Relaxed structures: HgO

In HgO, every Hg atom was replaced by Mg, Cu, Zn or Cd. Each began in the structure of HgO, and the atoms and the lattice relaxed within its symmetry.

HgO (P3221), relaxed in LDA (SIESTA):
{"group": "P3_221", "cell": {"a": 3.447, "c": 8.313}, "sites": [["Hg", "3a", 0, 0.2997, "1/3"], ["O", "3b", 0, 0.4671, "5/6"]]}

MgO (Fm-3m), relaxed in rev-vdW-DF2 (VASP):
{"group": "Fm-3m", "cell": {"a": 4.222}, "sites": [["Mg", "4a", 0, 0, 0], ["O", "4b", 0, 0, 0.5]]}

MgO (Fm-3m), relaxed in LDA (SIESTA):
{"group": "Fm-3m", "cell": {"a": 4.186}, "sites": [["Mg", "4b", 0, 0, 0.5], ["O", "4a", 0, 0, 0]]}

CuO (P3221), unstable to distortion according to a learned potential, relaxed in rev-vdW-DF2 (VASP):
{"group": "P3_221", "cell": {"a": 2.993, "c": 7.348}, "sites": [["Cu", "3a", 0, 0.3142, "1/3"], ["O", "3b", 0, 0.4031, "5/6"]]}

CuO (P3221), unstable to distortion according to a learned potential, relaxed in LDA (SIESTA):
{"group": "P3_221", "cell": {"a": 2.922, "c": 7.151}, "sites": [["Cu", "3a", 0, 0.3267, "1/3"], ["O", "3b", 0, 0.3518, "5/6"]]}

ZnO (Fm-3m), relaxed in rev-vdW-DF2 (VASP):
{"group": "Fm-3m", "cell": {"a": 4.307}, "sites": [["O", "4b", 0, 0, 0.5], ["Zn", "4a", 0, 0, 0]]}

CdO (Fm-3m), relaxed in rev-vdW-DF2 (VASP):
{"group": "Fm-3m", "cell": {"a": 4.744}, "sites": [["Cd", "4a", 0, 0, 0], ["O", "4b", 0, 0, 0.5]]}

CdO (P3221), held on the lattice of HgO, relaxed in rev-vdW-DF2 (VASP):
{"group": "P3_221", "cell": {"a": 3.624, "c": 8.78}, "sites": [["Cd", "3a", 0, 0.4863, "1/3"], ["O", "3b", 0, 0.4959, "5/6"]]}
